Relaxed structures: TiMo

A uniaxial stress strained TiMo along [001]. Positive strain is tensile. Indices refer to the conventional cell of the ordered crystal (Cmmm). On the cubic axes of the simpler crystal in which Ti and Mo aren't told apart, [001] is of the type <110>. The atoms and the rest of the lattice relaxed, so that the only stress is the imposed one.

TiMo (Cmmm), relaxed in LDA (VASP):
{"group": "Cmmm", "cell": {"a": 3.104, "b": 4.602, "c": 4.203}, "sites": [["Mo", "2a", 0, 0, 0], ["Ti", "2c", 0, 0.5, 0.5]]}

TiMo (Cmmm), +1% uniaxial strain along [001], relaxed in LDA (VASP):
{"group": "Cmmm", "cell": {"a": 3.096, "b": 4.579, "c": 4.245}, "sites": [["Mo", "2a", 0, 0, 0], ["Ti", "2c", 0, 0.5, 0.5]]}

TiMo (Cmmm), +1% uniaxial strain along [001], relaxed in PBE (Quantum ESPRESSO):
{"group": "Cmmm", "cell": {"a": 3.167, "b": 4.633, "c": 4.359}, "sites": [["Mo", "2a", 0, 0, 0], ["Ti", "2c", 0, 0.5, 0.5]]}

TiMo (Cmmm), +2% uniaxial strain along [001], relaxed in LDA (VASP):
{"group": "Cmmm", "cell": {"a": 3.088, "b": 4.558, "c": 4.287}, "sites": [["Mo", "2a", 0, 0, 0], ["Ti", "2c", 0, 0.5, 0.5]]}

TiMo (Cmmm), +2% uniaxial strain along [001], relaxed in PBE (Quantum ESPRESSO):
{"group": "Cmmm", "cell": {"a": 3.158, "b": 4.611, "c": 4.403}, "sites": [["Mo", "2a", 0, 0, 0], ["Ti", "2c", 0, 0.5, 0.5]]}

TiMo (Cmmm), +3% uniaxial strain along [001], relaxed in LDA (VASP):
{"group": "Cmmm", "cell": {"a": 3.081, "b": 4.538, "c": 4.329}, "sites": [["Mo", "2a", 0, 0, 0], ["Ti", "2c", 0, 0.5, 0.5]]}

TiMo (Cmmm), +3% uniaxial strain along [001], relaxed in PBE (Quantum ESPRESSO):
{"group": "Cmmm", "cell": {"a": 3.15, "b": 4.589, "c": 4.446}, "sites": [["Mo", "2a", 0, 0, 0], ["Ti", "2c", 0, 0.5, 0.5]]}

TiMo (Cmmm), +3% uniaxial strain along [001], relaxed in r2SCAN (GPAW):
{"group": "Cmmm", "cell": {"a": 3.156, "b": 4.6, "c": 4.402}, "sites": [["Mo", "2a", 0, 0, 0], ["Ti", "2c", 0, 0.5, 0.5]]}

TiMo (Cmmm), +3% uniaxial strain along [001], other dimensions held, relaxed in LDA (VASP):
{"group": "Cmmm", "cell": {"a": 3.104, "b": 4.602, "c": 4.329}, "sites": [["Mo", "2a", 0, 0, 0], ["Ti", "2c", 0, 0.5, 0.5]]}

TiMo (Cmmm), +3% uniaxial strain along [001], other dimensions held, relaxed in PBE (Quantum ESPRESSO):
{"group": "Cmmm", "cell": {"a": 3.175, "b": 4.655, "c": 4.446}, "sites": [["Mo", "2a", 0, 0, 0], ["Ti", "2c", 0, 0.5, 0.5]]}
